Relaxed structures: Hf2ZrO

Biaxial strain was applied to Hf2ZrO in the (001) plane. Positive strain is tensile. Indices refer to the conventional cell of the ordered crystal (Cc). On the hexagonal axes of the simpler crystal in which Zr and Hf aren't told apart, (001) is of the type {0001}. The atoms and the rest of the lattice relaxed, so that the only stress is the imposed one.

Hf2ZrO (Cc), relaxed in PBEsol:
{"group": "Cc", "cell": {"a": 9.6, "b": 5.553, "c": 6.027, "beta": 122.21}, "sites": [["Hf", "4a", 0.0003, 0.0807, 0.0001], ["Hf", "4a", 0.1702, 0.4109, 0.5007], ["O", "4a", 0.421, 0.2525, 0.7505], ["Zr", "4a", 0.3389, 0.0819, 0.0008]]}

Hf2ZrO (Cc), relaxed in r2SCAN+D3(BJ):
{"group": "Cc", "cell": {"a": 9.646, "b": 5.589, "c": 6.044, "beta": 122.29}, "sites": [["Hf", "4a", 0.0001, 0.0803, 0], ["Hf", "4a", 0.3297, 0.09, 0.9996], ["O", "4a", 0.0788, 0.2469, 0.7495], ["Zr", "4a", 0.1611, 0.4178, 0.4987]]}

Hf2ZrO (Cc), relaxed in HISS:
{"group": "Cc", "cell": {"a": 9.697, "b": 5.607, "c": 6.06, "beta": 122.29}, "sites": [["Hf", "4a", 0.1702, 0.4085, 0.5003], ["Hf", "4a", 0.4991, 0.4206, 0.5003], ["O", "4a", 0.4207, 0.252, 0.7505], ["Zr", "4a", 0.3402, 0.0807, 0.001]]}

Hf2ZrO (Cc), relaxed in HSE06:
{"group": "Cc", "cell": {"a": 9.699, "b": 5.607, "c": 6.072, "beta": 122.26}, "sites": [["Hf", "4a", 0.1701, 0.4089, 0.5005], ["Hf", "4a", 0.4993, 0.4204, 0.5003], ["O", "4a", 0.4208, 0.2521, 0.7505], ["Zr", "4a", 0.3401, 0.0805, 0.0007]]}

Hf2ZrO (Cc), -0.5% biaxial strain in the (001) plane, relaxed in r2SCAN:
{"group": "Cc", "cell": {"a": 9.636, "b": 5.583, "c": 6.075, "beta": 122.06}, "sites": [["Hf", "4a", 0.1702, 0.4098, 0.5004], ["Hf", "4a", 0.4998, 0.4198, 0.4999], ["O", "4a", 0.4212, 0.2532, 0.7505], ["Zr", "4a", 0.339, 0.0821, 0.0012]]}

Hf2ZrO (Cc), -0.5% biaxial strain in the (001) plane, relaxed in PBEsol:
{"group": "Cc", "cell": {"a": 9.552, "b": 5.525, "c": 6.037, "beta": 121.98}, "sites": [["Hf", "4a", 0.3298, 0.0888, 0.9993], ["Hf", "4a", 0.4996, 0.4191, 0.4999], ["O", "4a", 0.079, 0.2475, 0.7495], ["Zr", "4a", 0.1613, 0.418, 0.4992]]}

Hf2ZrO (Cc), -0.5% biaxial strain in the (001) plane, relaxed in r2SCAN+D3(BJ):
{"group": "Cc", "cell": {"a": 9.598, "b": 5.561, "c": 6.052, "beta": 122.07}, "sites": [["Hf", "4a", 0.3298, 0.0897, 0.9996], ["Hf", "4a", 0.4999, 0.4195, 0.5001], ["O", "4a", 0.0788, 0.2469, 0.7495], ["Zr", "4a", 0.1612, 0.4177, 0.4988]]}

Hf2ZrO (Cc), -0.5% biaxial strain in the (001) plane, relaxed in HISS:
{"group": "Cc", "cell": {"a": 9.649, "b": 5.578, "c": 6.066, "beta": 122.09}, "sites": [["Hf", "4a", 0.0007, 0.0795, 0.9997], ["Hf", "4a", 0.3298, 0.0912, 0.9996], ["O", "4a", 0.0793, 0.248, 0.7495], ["Zr", "4a", 0.1599, 0.4193, 0.4991]]}

Hf2ZrO (Cc), -0.5% biaxial strain in the (001) plane, relaxed in HSE06:
{"group": "Cc", "cell": {"a": 9.651, "b": 5.578, "c": 6.078, "beta": 122.05}, "sites": [["Hf", "4a", 0.0005, 0.0798, 0.9997], ["Hf", "4a", 0.3299, 0.0908, 0.9994], ["O", "4a", 0.0792, 0.2479, 0.7495], ["Zr", "4a", 0.1601, 0.4194, 0.4993]]}

Hf2ZrO (Cc), +0.5% biaxial strain in the (001) plane, relaxed in r2SCAN:
{"group": "Cc", "cell": {"a": 9.733, "b": 5.639, "c": 6.061, "beta": 122.5}, "sites": [["Hf", "4a", 0.1703, 0.4092, 0.5003], ["Hf", "4a", 0.4995, 0.4203, 0.5001], ["O", "4a", 0.4212, 0.2532, 0.7505], ["Zr", "4a", 0.3393, 0.0819, 0.0013]]}

Hf2ZrO (Cc), +0.5% biaxial strain in the (001) plane, relaxed in PBEsol:
{"group": "Cc", "cell": {"a": 9.648, "b": 5.581, "c": 6.019, "beta": 122.43}, "sites": [["Hf", "4a", 0.3298, 0.0894, 0.9994], ["Hf", "4a", 0.4999, 0.4195, 0.4998], ["O", "4a", 0.079, 0.2475, 0.7495], ["Zr", "4a", 0.161, 0.4182, 0.4992]]}

Hf2ZrO (Cc), +0.5% biaxial strain in the (001) plane, relaxed in r2SCAN+D3(BJ):
{"group": "Cc", "cell": {"a": 9.695, "b": 5.617, "c": 6.038, "beta": 122.51}, "sites": [["Hf", "4a", 0.1703, 0.4098, 0.5003], ["Hf", "4a", 0.4998, 0.4199, 0.5001], ["O", "4a", 0.4212, 0.2531, 0.7505], ["Zr", "4a", 0.339, 0.0821, 0.0013]]}

Hf2ZrO (Cc), +0.5% biaxial strain in the (001) plane, relaxed in HISS:
{"group": "Cc", "cell": {"a": 9.746, "b": 5.634, "c": 6.055, "beta": 122.5}, "sites": [["Hf", "4a", 0.001, 0.0791, 0.9997], ["Hf", "4a", 0.3298, 0.0917, 0.9998], ["O", "4a", 0.0793, 0.248, 0.7495], ["Zr", "4a", 0.1596, 0.4195, 0.499]]}

Hf2ZrO (Cc), +0.5% biaxial strain in the (001) plane, relaxed in HSE06:
{"group": "Cc", "cell": {"a": 9.748, "b": 5.634, "c": 6.066, "beta": 122.47}, "sites": [["Hf", "4a", 0.1701, 0.4087, 0.5005], ["Hf", "4a", 0.4992, 0.4206, 0.5004], ["O", "4a", 0.4208, 0.2521, 0.7505], ["Zr", "4a", 0.3402, 0.0804, 0.0007]]}

Hf2ZrO (Cc), +1% biaxial strain in the (001) plane, relaxed in r2SCAN:
{"group": "Cc", "cell": {"a": 9.781, "b": 5.667, "c": 6.055, "beta": 122.72}, "sites": [["Hf", "4a", 0.0007, 0.0795, 0.9998], ["Hf", "4a", 0.3297, 0.0911, 0.9998], ["O", "4a", 0.0788, 0.2468, 0.7495], ["Zr", "4a", 0.1605, 0.4182, 0.4987]]}

Hf2ZrO (Cc), +1% biaxial strain in the (001) plane, relaxed in PBEsol:
{"group": "Cc", "cell": {"a": 9.696, "b": 5.608, "c": 6.011, "beta": 122.66}, "sites": [["Hf", "4a", 0.0001, 0.0803, 0.9998], ["Hf", "4a", 0.3298, 0.0897, 0.9995], ["O", "4a", 0.079, 0.2475, 0.7495], ["Zr", "4a", 0.1608, 0.4183, 0.4991]]}

Hf2ZrO (Cc), +1% biaxial strain in the (001) plane, relaxed in r2SCAN+D3(BJ):
{"group": "Cc", "cell": {"a": 9.743, "b": 5.645, "c": 6.031, "beta": 122.72}, "sites": [["Hf", "4a", 0.0004, 0.0798, 0.9999], ["Hf", "4a", 0.3297, 0.0905, 0.9998], ["O", "4a", 0.0788, 0.2469, 0.7495], ["Zr", "4a", 0.1608, 0.4179, 0.4987]]}

Hf2ZrO (Cc), +1% biaxial strain in the (001) plane, relaxed in HISS:
{"group": "Cc", "cell": {"a": 9.794, "b": 5.662, "c": 6.05, "beta": 122.71}, "sites": [["Hf", "4a", 0.0011, 0.0789, 0.9996], ["Hf", "4a", 0.3298, 0.0919, 0.9998], ["O", "4a", 0.0793, 0.248, 0.7495], ["Zr", "4a", 0.1595, 0.4196, 0.499]]}

Hf2ZrO (Cc), +1% biaxial strain in the (001) plane, relaxed in HSE06:
{"group": "Cc", "cell": {"a": 9.797, "b": 5.662, "c": 6.06, "beta": 122.68}, "sites": [["Hf", "4a", 0.001, 0.0792, 0.9996], ["Hf", "4a", 0.3298, 0.0916, 0.9996], ["O", "4a", 0.0792, 0.2479, 0.7495], ["Zr", "4a", 0.1596, 0.4198, 0.4992]]}

Hf2ZrO (Cc), +1% biaxial strain in the (001) plane, other dimensions held, relaxed in r2SCAN:
{"group": "Cc", "cell": {"a": 9.781, "b": 5.667, "c": 6.086, "beta": 122.54}, "sites": [["Hf", "4a", 0.0009, 0.0793, 0.9999], ["Hf", "4a", 0.3297, 0.0914, 0.9998], ["O", "4a", 0.0788, 0.2468, 0.7495], ["Zr", "4a", 0.1604, 0.4184, 0.4987]]}

Hf2ZrO (Cc), +1% biaxial strain in the (001) plane, other dimensions held, relaxed in PBEsol:
{"group": "Cc", "cell": {"a": 9.696, "b": 5.608, "c": 6.044, "beta": 122.46}, "sites": [["Hf", "4a", 0.0003, 0.0801, 0.9998], ["Hf", "4a", 0.3298, 0.0901, 0.9994], ["O", "4a", 0.079, 0.2475, 0.7495], ["Zr", "4a", 0.1606, 0.4186, 0.4992]]}

Hf2ZrO (Cc), +1% biaxial strain in the (001) plane, other dimensions held, relaxed in r2SCAN+D3(BJ):
{"group": "Cc", "cell": {"a": 9.743, "b": 5.645, "c": 6.061, "beta": 122.54}, "sites": [["Hf", "4a", 0.0005, 0.0797, 0.9999], ["Hf", "4a", 0.3297, 0.0909, 0.9998], ["O", "4a", 0.0788, 0.2468, 0.7495], ["Zr", "4a", 0.1607, 0.4181, 0.4987]]}

Hf2ZrO (Cc), +1% biaxial strain in the (001) plane, other dimensions held, relaxed in HISS:
{"group": "Cc", "cell": {"a": 9.794, "b": 5.662, "c": 6.078, "beta": 122.56}, "sites": [["Hf", "4a", 0.1702, 0.4078, 0.5002], ["Hf", "4a", 0.4987, 0.4212, 0.5004], ["O", "4a", 0.4207, 0.252, 0.7505], ["Zr", "4a", 0.3406, 0.0803, 0.001]]}

Hf2ZrO (Cc), +1% biaxial strain in the (001) plane, other dimensions held, relaxed in HSE06:
{"group": "Cc", "cell": {"a": 9.797, "b": 5.662, "c": 6.09, "beta": 122.52}, "sites": [["Hf", "4a", 0.0012, 0.079, 0.9996], ["Hf", "4a", 0.3299, 0.0919, 0.9996], ["O", "4a", 0.0792, 0.2479, 0.7495], ["Zr", "4a", 0.1595, 0.4199, 0.4993]]}
